Relaxed structures: InP

In InP, one In atom in 16 was replaced by Ti or Ag. All runs used one cell of 32 atoms, in which the atoms and the lattice relaxed.

Ti substituting for In in InP (Fm-3m), 1 in 16, relaxed in r2SCAN:
{"group": "Im-3m", "cell": {"a": 10.951}, "sites": [["In", "6b", 0, 0, 0.5], ["In", "24h", 0, 0.2498, 0.2498], ["P", "8c", 0.25, 0.25, 0.25], ["P", "12d", 0, 0.25, 0.5], ["P", "12e", 0, 0, 0.2372], ["Ti", "2a", 0, 0, 0]]}

Ti substituting for In in InP (Fm-3m), 1 in 16, relaxed in PBEsol:
{"group": "Im-3m", "cell": {"a": 10.878}, "sites": [["In", "6b", 0, 0, 0.5], ["In", "24h", 0, 0.25, 0.25], ["P", "8c", 0.25, 0.25, 0.25], ["P", "12d", 0, 0.25, 0.5], ["P", "12e", 0, 0, 0.2358], ["Ti", "2a", 0, 0, 0]]}

Ti substituting for In in InP (Fm-3m), 1 in 16, relaxed in HSE06:
{"group": "Im-3m", "cell": {"a": 10.92}, "sites": [["In", "6b", 0, 0, 0.5], ["In", "24h", 0, 0.2497, 0.2497], ["P", "8c", 0.25, 0.25, 0.25], ["P", "12d", 0, 0.25, 0.5], ["P", "12e", 0, 0, 0.2364], ["Ti", "2a", 0, 0, 0]]}

Ag substituting for In in InP (Fm-3m), 1 in 16, relaxed in r2SCAN:
{"group": "I4/mmm", "cell": {"a": 10.951, "c": 11.024}, "sites": [["Ag", "2a", 0, 0, 0], ["In", "2b", 0, 0, 0.5], ["In", "4c", 0, 0.5, 0], ["In", "8h", 0.2497, 0.2497, 0], ["In", "16n", 0, 0.2487, 0.2481], ["P", "4d", 0, 0.5, 0.25], ["P", "4e", 0, 0, 0.2702], ["P", "8f", 0.25, 0.25, 0.25], ["P", "8i", 0, 0.2322, 0], ["P", "8j", 0, 0.261, 0.5]]}

Ag substituting for In in InP (Fm-3m), 1 in 16, relaxed in PBEsol:
{"group": "I4/mmm", "cell": {"a": 10.875, "c": 10.922}, "sites": [["Ag", "2a", 0, 0, 0], ["In", "2b", 0, 0, 0.5], ["In", "4c", 0, 0.5, 0], ["In", "8h", 0.25, 0.25, 0], ["In", "16n", 0, 0.249, 0.248], ["P", "4d", 0, 0.5, 0.25], ["P", "4e", 0, 0, 0.2654], ["P", "8f", 0.25, 0.25, 0.25], ["P", "8i", 0, 0.2319, 0], ["P", "8j", 0, 0.259, 0.5]]}

Ag substituting for In in InP (Fm-3m), 1 in 16, relaxed in HSE06:
{"group": "I4/mmm", "cell": {"a": 10.924, "c": 11.012}, "sites": [["Ag", "2a", 0, 0, 0], ["In", "2b", 0, 0, 0.5], ["In", "4c", 0, 0.5, 0], ["In", "8h", 0.2497, 0.2497, 0], ["In", "16n", 0, 0.2487, 0.2477], ["P", "4d", 0, 0.5, 0.25], ["P", "4e", 0, 0, 0.2737], ["P", "8f", 0.25, 0.25, 0.25], ["P", "8i", 0, 0.2289, 0], ["P", "8j", 0, 0.2635, 0.5]]}
